Relaxed structures: SnGeO4

Biaxial strain was applied to SnGeO4 in the (100) plane. Positive strain is tensile. The atoms and the rest of the lattice relaxed, so that the only stress is the imposed one.

SnGeO4 (I-4m2), -1.5% biaxial strain in the (100) plane, relaxed in PBEsol (Quantum ESPRESSO):
{"group": "Imm2", "cell": {"a": 3.819, "b": 3.919, "c": 9.559}, "sites": [["Ge", "2a", 0, 0, 0.0011], ["O", "2a", 0, 0, 0.1945], ["O", "2a", 0, 0, 0.8069], ["O", "2b", 0, 0.5, 0.0329], ["O", "2b", 0, 0.5, 0.4668], ["Sn", "2b", 0, 0.5, 0.2478]]}

SnGeO4 (I-4m2), -3% biaxial strain in the (100) plane, relaxed in PBEsol (Quantum ESPRESSO):
{"group": "Imm2", "cell": {"a": 3.761, "b": 3.96, "c": 9.414}, "sites": [["Ge", "2a", 0, 0, 0.0023], ["O", "2a", 0, 0, 0.1971], ["O", "2a", 0, 0, 0.8061], ["O", "2b", 0, 0.5, 0.0302], ["O", "2b", 0, 0.5, 0.4688], ["Sn", "2b", 0, 0.5, 0.2455]]}

SnGeO4 (I-4m2), -4.5% biaxial strain in the (100) plane, relaxed in PBEsol (Quantum ESPRESSO):
{"group": "Imm2", "cell": {"a": 3.703, "b": 4.002, "c": 9.268}, "sites": [["Ge", "2a", 0, 0, 0.0037], ["O", "2a", 0, 0, 0.2001], ["O", "2a", 0, 0, 0.8054], ["O", "2b", 0, 0.5, 0.0269], ["O", "2b", 0, 0.5, 0.4709], ["Sn", "2b", 0, 0.5, 0.243]]}

SnGeO4 (I-4m2), -4.5% biaxial strain in the (100) plane, other dimensions held, relaxed in PBEsol (Quantum ESPRESSO):
{"group": "Imm2", "cell": {"a": 3.703, "b": 3.878, "c": 9.268}, "sites": [["Ge", "2a", 0, 0, 0.0022], ["O", "2a", 0, 0, 0.1989], ["O", "2a", 0, 0, 0.8047], ["O", "2b", 0, 0.5, 0.0272], ["O", "2b", 0, 0.5, 0.4715], ["Sn", "2b", 0, 0.5, 0.2455]]}
